Relaxed structures: HfTiTe4

In HfTiTe4, one Hf atom in 4 was replaced by In, Lu or Ta. All runs used one cell of 24 atoms, in which the atoms and the lattice relaxed.

HfTiTe4 (P2/m), relaxed in HSE06+D3(BJ) (our DFT code):
{"group": "P2/m", "cell": {"a": 6.345, "b": 3.787, "c": 6.564, "beta": 90.02}, "sites": [["Hf", "1a", 0, 0, 0], ["Te", "2m", 0.2678, 0, 0.6574], ["Te", "2n", 0.2774, 0.5, 0.176], ["Ti", "1f", 0, 0.5, 0.5]]}

In substituting for Hf in HfTiTe4 (P2/m), 1 in 4, relaxed in r2SCAN+D3(BJ) (our DFT code):
{"group": "C2/m", "cell": {"a": 13.263, "b": 15.61, "c": 9.473, "beta": 134.32}, "sites": [["Hf", "2b", 0, 0.5, 0], ["Hf", "4g", 0, 0.2502, 0], ["In", "2a", 0, 0, 0], ["Te", "4i", 0.0432, 0.5, 0.3412], ["Te", "4i", 0.0513, 0, 0.3551], ["Te", "8j", 0.0425, 0.2478, 0.3398], ["Te", "8j", 0.2165, 0.3754, 0.1711], ["Te", "8j", 0.2239, 0.1293, 0.1841], ["Ti", "8j", 0.2484, 0.3745, 0.4981]]}

In substituting for Hf in HfTiTe4 (P2/m), 1 in 4, relaxed in rVV10 (our DFT code):
{"group": "C2/m", "cell": {"a": 13.26, "b": 15.831, "c": 9.54, "beta": 133.82}, "sites": [["Hf", "2b", 0, 0.5, 0], ["Hf", "4g", 0, 0.251, 0], ["In", "2a", 0, 0, 0], ["Te", "4i", 0.0412, 0.5, 0.3411], ["Te", "4i", 0.0512, 0, 0.3584], ["Te", "8j", 0.0405, 0.2477, 0.3397], ["Te", "8j", 0.2185, 0.3757, 0.1705], ["Te", "8j", 0.227, 0.1308, 0.1864], ["Ti", "8j", 0.2479, 0.3743, 0.4973]]}

In substituting for Hf in HfTiTe4 (P2/m), 1 in 4, relaxed in r2SCAN+rVV10 (our DFT code):
{"group": "C2/m", "cell": {"a": 13.293, "b": 15.627, "c": 9.489, "beta": 134.34}, "sites": [["Hf", "2b", 0, 0.5, 0], ["Hf", "4g", 0, 0.2503, 0], ["In", "2a", 0, 0, 0], ["Te", "4i", 0.0433, 0.5, 0.3411], ["Te", "4i", 0.0515, 0, 0.3552], ["Te", "8j", 0.0427, 0.2478, 0.3398], ["Te", "8j", 0.2163, 0.3754, 0.1709], ["Te", "8j", 0.2236, 0.1293, 0.1839], ["Ti", "8j", 0.2484, 0.3745, 0.498]]}

In substituting for Hf in HfTiTe4 (P2/m), 1 in 4, relaxed in HSE06+D3(BJ) (our DFT code):
{"group": "C2/m", "cell": {"a": 12.671, "b": 15.261, "c": 9.16, "beta": 133.63}, "sites": [["Hf", "2b", 0, 0.5, 0], ["Hf", "4g", 0, 0.2502, 0], ["In", "2a", 0, 0, 0], ["Te", "4i", 0.0374, 0.5, 0.3428], ["Te", "4i", 0.0454, 0, 0.3548], ["Te", "8j", 0.0365, 0.2471, 0.3407], ["Te", "8j", 0.2242, 0.3755, 0.1718], ["Te", "8j", 0.2317, 0.1291, 0.1858], ["Ti", "8j", 0.2476, 0.3744, 0.4968]]}

In substituting for Hf in HfTiTe4 (P2/m), 1 in 4, relaxed in optB88-vdW (CP2K):
{"group": "C2/m", "cell": {"a": 13.504, "b": 15.8, "c": 9.616, "beta": 134.43}, "sites": [["Hf", "2b", 0, 0.5, 0], ["Hf", "4g", 0, 0.2507, 0], ["In", "2a", 0, 0, 0], ["Te", "4i", 0.0436, 0.5, 0.3401], ["Te", "4i", 0.0535, 0, 0.3582], ["Te", "8j", 0.0431, 0.2477, 0.3389], ["Te", "8j", 0.2147, 0.3756, 0.1694], ["Te", "8j", 0.2238, 0.1307, 0.1854], ["Ti", "8j", 0.2484, 0.3745, 0.4984]]}

Lu substituting for Hf in HfTiTe4 (P2/m), 1 in 4, relaxed in r2SCAN+D3(BJ) (our DFT code):
{"group": "C2/m", "cell": {"a": 13.237, "b": 15.634, "c": 9.467, "beta": 134.34}, "sites": [["Hf", "2b", 0, 0.5, 0], ["Hf", "4g", 0, 0.25, 0], ["Lu", "2a", 0, 0, 0], ["Te", "4i", 0.1947, 0.5, 0.6462], ["Te", "4i", 0.202, 0, 0.659], ["Te", "8j", 0.0422, 0.129, 0.818], ["Te", "8j", 0.0442, 0.3752, 0.8275], ["Te", "8j", 0.2028, 0.2514, 0.6593], ["Ti", "8j", 0.2485, 0.1247, 0.4981]]}

Lu substituting for Hf in HfTiTe4 (P2/m), 1 in 4, relaxed in rVV10 (our DFT code):
{"group": "C2/m", "cell": {"a": 13.286, "b": 15.823, "c": 9.546, "beta": 134.07}, "sites": [["Hf", "2b", 0, 0.5, 0], ["Hf", "4g", 0, 0.25, 0], ["Lu", "2a", 0, 0, 0], ["Te", "4i", 0.0416, 0.5, 0.3412], ["Te", "4i", 0.0468, 0, 0.3537], ["Te", "8j", 0.042, 0.2485, 0.3408], ["Te", "8j", 0.2183, 0.3752, 0.1723], ["Te", "8j", 0.2259, 0.1289, 0.1819], ["Ti", "8j", 0.2495, 0.1247, 0.4978]]}

Lu substituting for Hf in HfTiTe4 (P2/m), 1 in 4, relaxed in r2SCAN+rVV10 (our DFT code):
{"group": "C2/m", "cell": {"a": 13.251, "b": 15.657, "c": 9.481, "beta": 134.33}, "sites": [["Hf", "2b", 0, 0.5, 0], ["Hf", "4g", 0, 0.25, 0], ["Lu", "2a", 0, 0, 0], ["Te", "4i", 0.0431, 0.5, 0.341], ["Te", "4i", 0.0486, 0, 0.3538], ["Te", "8j", 0.0436, 0.2485, 0.3406], ["Te", "8j", 0.2165, 0.3752, 0.1724], ["Te", "8j", 0.224, 0.129, 0.1819], ["Ti", "8j", 0.2496, 0.1247, 0.4981]]}

Lu substituting for Hf in HfTiTe4 (P2/m), 1 in 4, relaxed in HSE06+D3(BJ) (our DFT code):
{"group": "C2/m", "cell": {"a": 12.659, "b": 15.275, "c": 9.162, "beta": 133.68}, "sites": [["Hf", "2b", 0, 0.5, 0], ["Hf", "4g", 0, 0.2503, 0], ["Lu", "2a", 0, 0, 0], ["Te", "4i", 0.1885, 0.5, 0.6453], ["Te", "4i", 0.195, 0, 0.658], ["Te", "8j", 0.0484, 0.1289, 0.8162], ["Te", "8j", 0.0512, 0.3753, 0.8267], ["Te", "8j", 0.196, 0.252, 0.6582], ["Ti", "8j", 0.2488, 0.1248, 0.4993]]}

Lu substituting for Hf in HfTiTe4 (P2/m), 1 in 4, relaxed in optB88-vdW (CP2K):
{"group": "C2/m", "cell": {"a": 13.497, "b": 15.801, "c": 9.607, "beta": 134.58}, "sites": [["Hf", "2b", 0, 0.5, 0], ["Hf", "4g", 0, 0.2496, 0], ["Lu", "2a", 0, 0, 0], ["Te", "4i", 0.1961, 0.5, 0.6471], ["Te", "4i", 0.2037, 0, 0.66], ["Te", "8j", 0.0413, 0.1288, 0.8185], ["Te", "8j", 0.0434, 0.3751, 0.8285], ["Te", "8j", 0.2044, 0.2514, 0.6604], ["Ti", "8j", 0.2484, 0.1247, 0.4978]]}

Ta substituting for Hf in HfTiTe4 (P2/m), 1 in 4, relaxed in r2SCAN+D3(BJ) (our DFT code):
{"group": "C2/m", "cell": {"a": 13.309, "b": 15.364, "c": 9.421, "beta": 134.9}, "sites": [["Hf", "2b", 0, 0.5, 0], ["Hf", "4g", 0, 0.2499, 0], ["Ta", "2a", 0, 0, 0], ["Te", "4i", 0.2009, 0, 0.7448], ["Te", "4i", 0.2067, 0.5, 0.7461], ["Te", "8j", 0.044, 0.3748, 0.2638], ["Te", "8j", 0.0452, 0.1223, 0.2606], ["Te", "8j", 0.2011, 0.2493, 0.7436], ["Ti", "8j", 0.2489, 0.1248, 0.0007]]}

Ta substituting for Hf in HfTiTe4 (P2/m), 1 in 4, relaxed in rVV10 (our DFT code):
{"group": "C2/m", "cell": {"a": 13.378, "b": 15.567, "c": 9.487, "beta": 134.75}, "sites": [["Hf", "2b", 0, 0.5, 0], ["Hf", "4g", 0, 0.2499, 0], ["Ta", "2a", 0, 0, 0], ["Te", "4i", 0.1993, 0, 0.6571], ["Te", "4i", 0.2047, 0.5, 0.6671], ["Te", "8j", 0.0457, 0.3748, 0.824], ["Te", "8j", 0.0473, 0.1224, 0.8297], ["Te", "8j", 0.1995, 0.2494, 0.6587], ["Ti", "8j", 0.2484, 0.1247, 0.4962]]}

Ta substituting for Hf in HfTiTe4 (P2/m), 1 in 4, relaxed in r2SCAN+rVV10 (our DFT code):
{"group": "C2/m", "cell": {"a": 13.321, "b": 15.383, "c": 9.443, "beta": 134.81}, "sites": [["Hf", "2b", 0, 0.5, 0], ["Hf", "4g", 0, 0.25, 0], ["Ta", "2a", 0, 0, 0], ["Te", "4i", 0.2013, 0, 0.7455], ["Te", "4i", 0.2071, 0.5, 0.7467], ["Te", "8j", 0.0437, 0.3748, 0.2631], ["Te", "8j", 0.045, 0.1223, 0.2599], ["Te", "8j", 0.2015, 0.2493, 0.7443], ["Ti", "8j", 0.2488, 0.1248, 0.0007]]}

Ta substituting for Hf in HfTiTe4 (P2/m), 1 in 4, relaxed in HSE06+D3(BJ) (our DFT code):
{"group": "C2/m", "cell": {"a": 12.705, "b": 14.983, "c": 9.068, "beta": 134.37}, "sites": [["Hf", "2b", 0, 0.5, 0], ["Hf", "4g", 0, 0.2497, 0], ["Ta", "2a", 0, 0, 0], ["Te", "4i", 0.1934, 0, 0.6557], ["Te", "4i", 0.1987, 0.5, 0.666], ["Te", "8j", 0.051, 0.3749, 0.8227], ["Te", "8j", 0.0528, 0.1224, 0.8287], ["Te", "8j", 0.1936, 0.2491, 0.6573], ["Ti", "8j", 0.2483, 0.1246, 0.4957]]}

Ta substituting for Hf in HfTiTe4 (P2/m), 1 in 4, relaxed in optB88-vdW (CP2K):
{"group": "C2/m", "cell": {"a": 13.47, "b": 15.564, "c": 9.583, "beta": 134.65}, "sites": [["Hf", "2b", 0, 0.5, 0], ["Hf", "4g", 0, 0.2495, 0], ["Ta", "2a", 0, 0, 0], ["Te", "4i", 0.2028, 0, 0.7476], ["Te", "4i", 0.208, 0.5, 0.7491], ["Te", "8j", 0.0429, 0.3747, 0.2603], ["Te", "8j", 0.0442, 0.1224, 0.2579], ["Te", "8j", 0.203, 0.2495, 0.7467], ["Ti", "8j", 0.249, 0.1248, 0.0004]]}
